BaZnOSe (P3m1)

This crystal was modelled from BaZnOTe (P3m1) by replacing Te by Se.

r2SCAN: meta-GGA DFT (our DFT code), gave the structure
HSE06: hybrid DFT (VASP), relaxed for itself
PBEsol: plane-wave DFT (our DFT code), relaxed for itself

Computing times, on virtual CPUs of a shared AMD EPYC server
Method | k-points | One run
r2SCAN (our DFT code) | 7×7×4 | 34 s on 1 CPU
r2SCAN (VASP) | 7×7×4 | not given
PBEsol (our DFT code) | 7×7×4 | 12 s on 1 CPU
r2SCAN+rVV10 (VASP) | 7×7×4 | not given
mTASK (VASP) | 7×7×4 | not given
HSE06 (VASP) | 4×4×3 | not given
HISS+SOC (our DFT code) | 4×4×3 | 2.4 min on 2 CPUs
One run is the wall time to compute the 4-atom cell from scratch, at fixed geometry with those k-points, plus any analysis of its bands, orbitals and charges, which differs between methods. Semilocal runs correct the energies, forces and stresses of HSE06 (VASP) and HISS+SOC (our DFT code) for a coarse k-mesh, and a single run's time leaves them out.

For the thermal conductivity, force constants were fitted to randomly displaced supercells, with k-meshes of their own, for the phonons' Boltzmann equation with three-phonon, four-phonon and isotope scattering. The crystal is perfect, ordered and at its 0 K volume, and conduction and scattering by electrons are left out. With r2SCAN or PBEsol, half of about 90 measured crystals came within a fifth and nine in ten within a factor of 2, not counting the softest and most anharmonic, for which no value is given. Heat that tunnels between modes is added, by Wigner's formula. A random alloy can conduct several times less than an ordered one, and tens of times less if its masses differ widely. A learned potential lacks long-range dipole forces, and is typically 10 to 25% from DFT. The HSE06 k-mesh is coarse, which can put its gap about 0.05 eV off.

The crystal is trigonal (P3m1). Its primitive cell in extended XYZ format, in Å:
4
Lattice="4.1484 0 0 -2.0742 3.5926 0 0 0 6.1586" pbc="T T T"
O 0 2.395 0.701
Zn 0 2.395 2.591
Se 2.074 1.198 3.466
Ba 0 0 6.028

Property | r2SCAN | HSE06 | PBEsol
Band gap (eV) | 2.43 | 2.97 | 1.87
Formation energy (eV/atom) | −1.948 | −1.884 | −1.762
Volume per atom (Å³) | 22.95 | 23.08 | 22.29
Mean lattice thermal conductivity at 300 K (W/(m K)) | 3.39 | n/a | 3.41
Mean static permittivity | n/a | n/a | 12.9

In r2SCAN the gap is direct; the valence edge is mainly Se p.

At 0 K, r2SCAN finds no imaginary vibration at the zone centre.